Relaxed structures: B7NP6

In B7NP6, every P atom was replaced by As or Sb. Each began in the structure of B7NP6, and the atoms and the lattice relaxed within its symmetry.

B7NP6 (I-4m2), relaxed in PBEsol (VASP):
{"group": "I-4m2", "cell": {"a": 3.12, "c": 30.773}, "sites": [["B", "2a", 0, 0, 0], ["B", "4e", 0, 0, 0.1485], ["B", "4e", 0, 0, 0.2772], ["B", "4e", 0, 0, 0.4257], ["N", "2c", 0, 0.5, 0.25], ["P", "4f", 0, 0.5, 0.1114], ["P", "4f", 0, 0.5, 0.5371], ["P", "4f", 0, 0.5, 0.6854]]}

B7NAs6 (I-4m2), unstable to distortion according to a learned potential, relaxed in PBEsol (VASP):
{"group": "I-4m2", "cell": {"a": 3.281, "c": 32.322}, "sites": [["As", "4f", 0, 0.5, 0.1125], ["As", "4f", 0, 0.5, 0.5375], ["As", "4f", 0, 0.5, 0.6872], ["B", "2a", 0, 0, 0], ["B", "4e", 0, 0, 0.15], ["B", "4e", 0, 0, 0.2754], ["B", "4e", 0, 0, 0.425], ["N", "2c", 0, 0.5, 0.25]]}

B7NSb6 (I-4m2), unstable to distortion according to a learned potential, relaxed in r2SCAN (VASP):
{"group": "I-4m2", "cell": {"a": 3.603, "c": 35.234}, "sites": [["B", "2a", 0, 0, 0], ["B", "4e", 0, 0, 0.1517], ["B", "4e", 0, 0, 0.2736], ["B", "4e", 0, 0, 0.4241], ["N", "2c", 0, 0.5, 0.25], ["Sb", "4f", 0, 0.5, 0.1138], ["Sb", "4f", 0, 0.5, 0.538], ["Sb", "4f", 0, 0.5, 0.6894]]}

B7NSb6 (I-4m2), unstable to distortion according to a learned potential, relaxed in PBEsol (VASP):
{"group": "I-4m2", "cell": {"a": 3.582, "c": 35.091}, "sites": [["B", "2a", 0, 0, 0], ["B", "4e", 0, 0, 0.1522], ["B", "4e", 0, 0, 0.2725], ["B", "4e", 0, 0, 0.4239], ["N", "2c", 0, 0.5, 0.25], ["Sb", "4f", 0, 0.5, 0.1142], ["Sb", "4f", 0, 0.5, 0.5381], ["Sb", "4f", 0, 0.5, 0.69]]}

B7NAs6 (I-4m2), held on the lattice of B7NP6, relaxed in r2SCAN (VASP):
{"group": "I-4m2", "cell": {"a": 3.13, "c": 30.834}, "sites": [["As", "4f", 0, 0.5, 0.1126], ["As", "4f", 0, 0.5, 0.5375], ["As", "4f", 0, 0.5, 0.6874], ["B", "2a", 0, 0, 0], ["B", "4e", 0, 0, 0.1501], ["B", "4e", 0, 0, 0.2747], ["B", "4e", 0, 0, 0.4249], ["N", "2c", 0, 0.5, 0.25]]}

B7NAs6 (I-4m2), held on the lattice of B7NP6, relaxed in PBEsol (VASP):
{"group": "I-4m2", "cell": {"a": 3.12, "c": 30.771}, "sites": [["As", "4f", 0, 0.5, 0.1128], ["As", "4f", 0, 0.5, 0.5376], ["As", "4f", 0, 0.5, 0.6878], ["B", "2a", 0, 0, 0], ["B", "4e", 0, 0, 0.1505], ["B", "4e", 0, 0, 0.274], ["B", "4e", 0, 0, 0.4248], ["N", "2c", 0, 0.5, 0.25]]}
